Relaxed structures: BaYBSe4

In BaYBSe4, one Se atom in 16 (site 1 of 3) was replaced by Cl or I. All runs used one cell of 28 atoms, in which the atoms and the lattice relaxed.

BaYBSe4 (P21/m), relaxed in HSE06:
{"group": "P2_1/m", "cell": {"a": 6.476, "b": 6.693, "c": 8.599, "beta": 107.9}, "sites": [["B", "2e", 0.2868, 0.25, 0.1821], ["Ba", "2e", 0.2243, 0.75, 0.4292], ["Se", "2e", 0.1007, 0.25, 0.9393], ["Se", "2e", 0.1015, 0.25, 0.3433], ["Se", "4f", 0.4907, 0.0069, 0.2245], ["Y", "2e", 0.2663, 0.75, 0.946]]}

BaYBSe4 (P21/m), relaxed in PBEsol:
{"group": "P2_1/m", "cell": {"a": 6.357, "b": 6.605, "c": 8.532, "beta": 108.39}, "sites": [["B", "2e", 0.2908, 0.25, 0.1849], ["Ba", "2e", 0.2259, 0.75, 0.4297], ["Se", "2e", 0.1027, 0.25, 0.9382], ["Se", "2e", 0.1057, 0.25, 0.3484], ["Se", "4f", 0.4975, 0.0025, 0.2274], ["Y", "2e", 0.2671, 0.75, 0.9451]]}

BaYBSe4 (P21/m), relaxed in r2SCAN+D3(BJ)-ATM:
{"group": "P2_1/m", "cell": {"a": 6.43, "b": 6.683, "c": 8.587, "beta": 108.29}, "sites": [["B", "2e", 0.2902, 0.25, 0.1834], ["Ba", "2e", 0.2254, 0.75, 0.4299], ["Se", "2e", 0.1007, 0.25, 0.9389], ["Se", "2e", 0.1051, 0.25, 0.3463], ["Se", "4f", 0.4952, 0.0048, 0.2257], ["Y", "2e", 0.2664, 0.75, 0.9455]]}

BaYBSe4 (P21/m), relaxed in r2SCANh:
{"group": "P2_1/m", "cell": {"a": 6.468, "b": 6.714, "c": 8.613, "beta": 108.1}, "sites": [["B", "2e", 0.2883, 0.25, 0.1823], ["Ba", "2e", 0.2254, 0.75, 0.4297], ["Se", "2e", 0.0999, 0.25, 0.9393], ["Se", "2e", 0.1032, 0.25, 0.3442], ["Se", "4f", 0.4924, 0.0064, 0.2245], ["Y", "2e", 0.2664, 0.75, 0.9458]]}

Cl substituting for Se (site 1 of 3) in BaYBSe4 (P21/m), 1 in 16, spin-polarized, relaxed in HSE06:
28
Lattice="3.8228 0 8.1252 -6.5539 6.681 0.0409 -6.5539 -6.681 0.0409" pbc="T T T"
Y -1.876 -1.717 0.46
Y -8.43 -1.624 0.501
Se -7.353 1.67 0.528
Se -7.365 -5.011 0.65
B -5.156 -1.71 1.493
B -5.156 5.05 1.493
Se -3.921 -0.089 1.764
Se -3.921 3.429 1.764
Se -3.951 -3.334 1.856
Se -10.505 -0.006 1.897
Se -6.769 -1.649 2.844
Se -6.769 4.989 2.844
Ba -6.067 1.67 3.487
Ba -6.245 -5.011 3.587
Ba -2.999 -1.675 4.643
Ba -2.999 5.015 4.643
Cl -8.612 1.67 5.223
Se -2.526 1.67 5.308
Se -5.327 0.042 6.346
Se 1.196 0.004 6.313
Se -5.327 3.298 6.346
Se -5.358 -3.345 6.354
B -4.121 1.67 6.68
B 1.751 1.67 7.236
Se -1.948 -1.837 7.647
Y -0.851 1.67 7.641
Se -1.948 5.177 7.647
Y -7.44 1.67 7.704

Cl substituting for Se (site 1 of 3) in BaYBSe4 (P21/m), 1 in 16, spin-polarized, relaxed in PBEsol:
28
Lattice="3.7336 0 8.0212 -6.4485 6.577 0.0627 -6.4485 -6.577 0.0627" pbc="T T T"
Y -1.847 -1.7 0.474
Y -8.296 -1.588 0.537
Se -7.271 1.644 0.562
Se -7.247 -4.933 0.684
B -5.061 -1.669 1.515
B -5.061 4.957 1.515
Se -3.825 -0.049 1.78
Se -3.825 3.337 1.78
Se -3.869 -3.308 1.86
Se -10.318 0.019 1.923
Se -6.658 -1.622 2.879
Se -6.658 4.91 2.879
Ba -5.975 1.644 3.478
Ba -6.145 -4.933 3.578
Ba -2.971 -1.664 4.594
Ba -2.971 4.953 4.594
Cl -8.533 1.644 5.168
Se -2.522 1.644 5.21
Se 1.135 -0.021 6.223
Se -5.313 -3.268 6.286
Se -5.298 0.009 6.266
Se -5.298 3.279 6.266
B -4.1 1.644 6.595
B -4.731 -4.933 7.179
Y -0.889 1.644 7.548
Se -1.925 -1.766 7.556
Y -7.337 1.644 7.627
Se -1.925 5.054 7.556

Cl substituting for Se (site 1 of 3) in BaYBSe4 (P21/m), 1 in 16, spin-polarized, relaxed in r2SCAN:
28
Lattice="3.804 0 8.1324 -6.5497 6.7024 0.0541 -6.5497 -6.7024 0.0541" pbc="T T T"
Y -1.878 -1.724 0.464
Y -8.428 -1.627 0.518
Se -7.353 1.676 0.549
Se -7.35 -5.027 0.655
B -5.145 -1.711 1.511
B -5.145 5.062 1.511
Se -3.908 -0.082 1.784
Se -3.908 3.433 1.784
Se -3.942 -3.35 1.866
Se -10.492 -0.001 1.92
Se -6.766 -1.655 2.872
Se -6.766 5.006 2.872
Ba -6.063 1.676 3.513
Ba -6.248 -5.027 3.608
Ba -3.007 -1.692 4.655
Ba -3.007 5.044 4.655
Cl -8.637 1.676 5.241
Se -2.543 1.676 5.315
Se 1.178 0.001 6.317
Se -5.372 -3.352 6.371
Se -5.351 0.036 6.365
Se -5.351 3.315 6.365
B -4.145 1.676 6.7
B 1.73 1.676 7.24
Se -1.964 -1.816 7.664
Y -7.443 1.676 7.732
Y -0.871 1.676 7.658
Se -1.964 5.168 7.664

Cl substituting for Se (site 1 of 3) in BaYBSe4 (P21/m), 1 in 16, spin-polarized, relaxed in r2SCAN+D3(BJ)-ATM:
28
Lattice="3.7684 0 8.0905 -6.507 6.6608 0.0625 -6.507 -6.6608 0.0625" pbc="T T T"
Y -1.864 -1.716 0.467
Y -8.371 -1.614 0.53
Se -7.319 1.665 0.558
Se -7.302 -4.996 0.667
B -5.105 -1.696 1.518
B -5.105 5.026 1.518
Se -3.871 -0.069 1.79
Se -3.871 3.4 1.79
Se -3.908 -3.337 1.868
Se -10.415 0.007 1.931
Se -6.72 -1.643 2.882
Se -6.72 4.974 2.882
Ba -6.031 1.665 3.506
Ba -6.21 -4.996 3.605
Ba -2.991 -1.686 4.636
Ba -2.991 5.017 4.636
Cl -8.61 1.665 5.216
Se -2.541 1.665 5.279
Se -5.351 -3.324 6.344
Se -5.338 0.026 6.333
Se 1.156 -0.007 6.281
Se -5.338 3.304 6.333
B -4.137 1.665 6.665
B 1.71 1.665 7.199
Se -1.952 -1.794 7.629
Y -0.884 1.665 7.621
Se -1.952 5.124 7.629
Y -7.404 1.665 7.701

Cl substituting for Se (site 1 of 3) in BaYBSe4 (P21/m), 1 in 16, spin-polarized, relaxed in r2SCANh:
28
Lattice="3.7995 0 8.1257 -6.5422 6.6955 0.0542 -6.5422 -6.6955 0.0542" pbc="T T T"
Y -1.875 -1.722 0.463
Y -8.417 -1.626 0.517
Se -7.344 1.674 0.546
Se -7.342 -5.022 0.656
B -5.14 -1.71 1.508
B -5.14 5.058 1.508
Se -3.906 -0.084 1.781
Se -3.906 3.432 1.781
Se -3.939 -3.345 1.864
Se -10.481 -0.003 1.918
Se -6.757 -1.653 2.867
Se -6.757 5.001 2.867
Ba -6.057 1.674 3.51
Ba -6.241 -5.022 3.606
Ba -3.004 -1.689 4.652
Ba -3.004 5.037 4.652
Cl -8.627 1.674 5.238
Se -2.542 1.674 5.313
Se 1.178 0.003 6.313
Se -5.365 -3.351 6.367
Se -5.344 0.038 6.361
Se -5.344 3.31 6.361
B -4.139 1.674 6.695
B 1.727 1.674 7.238
Se -1.961 -1.819 7.659
Y -7.436 1.674 7.726
Y -0.869 1.674 7.651
Se -1.961 5.167 7.659

I substituting for Se (site 1 of 3) in BaYBSe4 (P21/m), 1 in 16, spin-polarized, relaxed in HSE06:
28
Lattice="3.7516 0 8.1536 -6.5604 6.7316 0.0993 -6.5604 -6.7316 0.0993" pbc="T T T"
Y -1.854 -1.74 0.492
Y -8.415 -1.626 0.591
Se -7.349 1.683 0.607
Se -7.351 -5.049 0.732
B -5.16 -1.718 1.528
B -5.16 5.083 1.528
Se -3.903 -0.099 1.772
Se -3.903 3.465 1.772
Se -3.949 -3.336 1.909
Se -10.509 -0.03 2.008
Se -6.736 -1.646 2.923
Se -6.736 5.011 2.923
Ba -5.934 1.683 3.539
Ba -6.21 -5.049 3.688
Ba -3.123 -1.603 4.7
Ba -3.123 4.969 4.7
I -8.882 1.683 5.134
Se -2.635 1.683 5.375
Se 1.1 0.008 6.396
Se -5.461 -3.373 6.495
Se -5.42 0.053 6.476
Se -5.42 3.312 6.476
B -4.208 1.683 6.795
B 1.663 1.683 7.314
Se -2.038 -1.854 7.716
Y -0.937 1.683 7.704
Se -2.038 5.22 7.716
Y -7.476 1.683 7.919

I substituting for Se (site 1 of 3) in BaYBSe4 (P21/m), 1 in 16, spin-polarized, relaxed in PBEsol:
28
Lattice="3.6638 0 8.0479 -6.4521 6.6299 0.1188 -6.4521 -6.6299 0.1188" pbc="T T T"
Y -1.822 -1.727 0.506
Y -8.274 -1.588 0.625
Se -7.269 1.657 0.641
Se -7.226 -4.972 0.765
B -5.064 -1.675 1.544
B -5.064 4.99 1.544
Se -3.805 -0.058 1.776
Se -3.805 3.373 1.776
Se -3.866 -3.306 1.916
Se -10.318 -0.009 2.034
Se -6.621 -1.614 2.96
Se -6.621 4.929 2.96
Ba -5.84 1.657 3.529
Ba -6.106 -4.972 3.679
Ba -3.1 -1.583 4.642
Ba -3.1 4.898 4.642
I -8.783 1.657 5.088
Se -2.626 1.657 5.272
Se 1.043 -0.018 6.307
Se -5.409 -3.297 6.426
Se -5.387 0.02 6.392
Se -5.387 3.295 6.392
B -4.183 1.657 6.707
B 1.626 1.657 7.198
Se -2.011 -1.787 7.618
Y -0.976 1.657 7.603
Se -2.011 5.102 7.618
Y -7.361 1.657 7.838

I substituting for Se (site 1 of 3) in BaYBSe4 (P21/m), 1 in 16, spin-polarized, relaxed in r2SCAN:
28
Lattice="3.7412 0 8.1621 -6.5604 6.7573 0.1077 -6.5604 -6.7573 0.1077" pbc="T T T"
Y -1.858 -1.75 0.495
Y -8.419 -1.628 0.603
Se -7.356 1.689 0.628
Se -7.337 -5.068 0.729
B -5.156 -1.717 1.54
B -5.156 5.095 1.54
Se -3.892 -0.091 1.788
Se -3.892 3.47 1.788
Se -3.948 -3.351 1.912
Se -10.509 -0.028 2.02
Se -6.741 -1.651 2.946
Se -6.741 5.03 2.946
Ba -5.925 1.689 3.563
Ba -6.219 -5.068 3.705
Ba -3.128 -1.613 4.707
Ba -3.128 4.992 4.707
I -8.891 1.689 5.143
Se -2.645 1.689 5.379
Se 1.086 0.005 6.402
Se -5.474 -3.383 6.51
Se -5.438 0.047 6.492
Se -5.438 3.332 6.492
B -4.228 1.689 6.815
B 1.648 1.689 7.32
Se -2.051 -1.82 7.73
Y -0.954 1.689 7.72
Se -2.051 5.199 7.73
Y -7.473 1.689 7.938

I substituting for Se (site 1 of 3) in BaYBSe4 (P21/m), 1 in 16, spin-polarized, relaxed in r2SCAN+D3(BJ)-ATM:
28
Lattice="3.7149 0 8.1211 -6.5207 6.7167 0.1101 -6.5207 -6.7167 0.1101" pbc="T T T"
Y -1.847 -1.742 0.496
Y -8.368 -1.616 0.606
Se -7.325 1.679 0.631
Se -7.294 -5.038 0.733
B -5.121 -1.703 1.542
B -5.121 5.061 1.542
Se -3.859 -0.08 1.787
Se -3.859 3.438 1.787
Se -3.917 -3.337 1.912
Se -10.438 -0.022 2.022
Se -6.701 -1.64 2.95
Se -6.701 4.998 2.95
Ba -5.892 1.679 3.552
Ba -6.186 -5.038 3.694
Ba -3.106 -1.605 4.682
Ba -3.106 4.964 4.682
I -8.849 1.679 5.118
Se -2.631 1.679 5.34
Se 1.072 -0.004 6.364
Se -5.449 -3.354 6.474
Se -5.418 0.038 6.453
Se -5.418 3.321 6.453
B -4.212 1.679 6.776
B 1.633 1.679 7.277
Se -2.035 -1.805 7.69
Y -0.958 1.679 7.679
Se -2.035 5.163 7.69
Y -7.43 1.679 7.9

I substituting for Se (site 1 of 3) in BaYBSe4 (P21/m), 1 in 16, spin-polarized, relaxed in r2SCANh:
28
Lattice="3.7377 0 8.1561 -6.5539 6.751 0.1075 -6.5539 -6.751 0.1075" pbc="T T T"
Y -1.857 -1.747 0.494
Y -8.411 -1.629 0.601
Se -7.346 1.688 0.624
Se -7.331 -5.063 0.729
B -5.152 -1.717 1.538
B -5.152 5.092 1.538
Se -3.891 -0.094 1.785
Se -3.891 3.47 1.785
Se -3.944 -3.346 1.911
Se -10.498 -0.03 2.018
Se -6.733 -1.65 2.94
Se -6.733 5.025 2.94
Ba -5.921 1.688 3.559
Ba -6.213 -5.063 3.702
Ba -3.125 -1.612 4.705
Ba -3.125 4.988 4.705
I -8.882 1.688 5.141
Se -2.642 1.688 5.379
Se 1.087 0.006 6.398
Se -5.467 -3.382 6.505
Se -5.431 0.05 6.488
Se -5.431 3.326 6.488
B -4.222 1.688 6.81
B 1.646 1.688 7.317
Se -2.049 -1.827 7.725
Y -0.95 1.688 7.714
Se -2.049 5.203 7.725
Y -7.468 1.688 7.933
